Cubic Cd3GaC from first principles

Cd3GaC was built from Mn3GaN (Pm-3m) by replacing N by C, then replacing Mn by Cd.

Method
We optimised the atoms and lattice with plane-wave PBE in our DFT code, keeping the symmetry. For comparison we relaxed it with the machine-learned potential PET-OMat-S, r2SCAN (our DFT code) and PBEsol (VASP).

Computing times, on virtual CPUs of a shared Intel Xeon (Granite Rapids) server
Method | k-points | One run
PBE (our DFT code) | 10×10×10 | 30 s on 1 CPU
PBEsol (VASP) | 10×10×10 | not given
r2SCAN (our DFT code) | 10×10×10 | 22 s on 1 CPU
PET-OMat-S | n/a | under 1 s on 1 CPU
One run is the wall time to compute the 5-atom cell from scratch, at fixed geometry with those k-points, plus any analysis of its bands, orbitals and charges, which differs between methods.

A machine-learned potential finds that this structure, once disturbed, distorts and gains at least 14 meV per atom. The density of states is a broadened average over interpolated bands, and can be 20% or more from the value at the Fermi level itself. The formation energy's elemental references include diamond-cubic C.

Structure
data_Cd3GaC
_symmetry_space_group_name_H-M 'Pm-3m'
_symmetry_Int_Tables_number 221
_cell_length_a 4.662
_cell_length_b 4.662
_cell_length_c 4.662
_cell_angle_alpha 90
_cell_angle_beta 90
_cell_angle_gamma 90
loop_
_atom_site_label
_atom_site_fract_x
_atom_site_fract_y
_atom_site_fract_z
C1 0.5 0.5 0.5
Cd1 0 0.5 0.5
Ga1 0 0 0

Stability
At 0 K, PBE finds a vibration that is very soft or unstable. In PBE it is unstable against its elements.

Properties
Property | Method and value
Formation energy (eV/atom) | PBE gives 0.727, PET-OMat-S gives 0.715, r2SCAN gives 0.753, PBEsol gives 0.782
Volume per atom (Å³) | PBE gives 20.27, PET-OMat-S gives 20.43, r2SCAN gives 19.63, PBEsol gives 19.19
Bulk modulus (GPa) | PBE gives 57, PET-OMat-S gives 54, r2SCAN gives 67
Density of states at E_F (states/eV per atom) | PBE gives 0.37, r2SCAN gives 0.35, PBEsol gives 0.37
Shear modulus (GPa) | PBE gives 11, PET-OMat-S gives 11, r2SCAN gives 13
Debye temperature from elasticity (K) | PBE gives 159, PET-OMat-S gives 154, r2SCAN gives 172

It has no band gap in PBE.